Relaxed structures: PbTiSb2

A uniaxial stress strained PbTiSb2 along [0001]. Positive strain is tensile. Indices refer to the conventional cell of the ordered crystal (R3m). The atoms and the rest of the lattice relaxed, so that the only stress is the imposed one.

PbTiSb2 (R3m), -1.2% uniaxial strain along [0001], relaxed in PBE (VASP):
{"group": "R3m", "cell": {"a": 4.653, "c": 23.377}, "sites": [["Pb", "3a", 0, 0, 0.6221], ["Sb", "3a", 0, 0, 0.016], ["Sb", "3a", 0, 0, 0.4843], ["Ti", "3a", 0, 0, 0.1276]]}

PbTiSb2 (R3m), -2.4% uniaxial strain along [0001], relaxed in PBE (VASP):
{"group": "R3m", "cell": {"a": 4.672, "c": 23.093}, "sites": [["Pb", "3a", 0, 0, 0.6221], ["Sb", "3a", 0, 0, 0.0158], ["Sb", "3a", 0, 0, 0.4834], ["Ti", "3a", 0, 0, 0.1287]]}

PbTiSb2 (R3m), -3.6% uniaxial strain along [0001], relaxed in PBE (VASP):
{"group": "R3m", "cell": {"a": 4.69, "c": 22.809}, "sites": [["Pb", "3a", 0, 0, 0.622], ["Sb", "3a", 0, 0, 0.0157], ["Sb", "3a", 0, 0, 0.4824], ["Ti", "3a", 0, 0, 0.1299]]}

PbTiSb2 (R3m), -3.6% uniaxial strain along [0001], other dimensions held, relaxed in PBE (VASP):
{"group": "R3m", "cell": {"a": 4.633, "c": 22.809}, "sites": [["Pb", "3a", 0, 0, 0.6214], ["Sb", "3a", 0, 0, 0.0158], ["Sb", "3a", 0, 0, 0.4831], ["Ti", "3a", 0, 0, 0.1297]]}
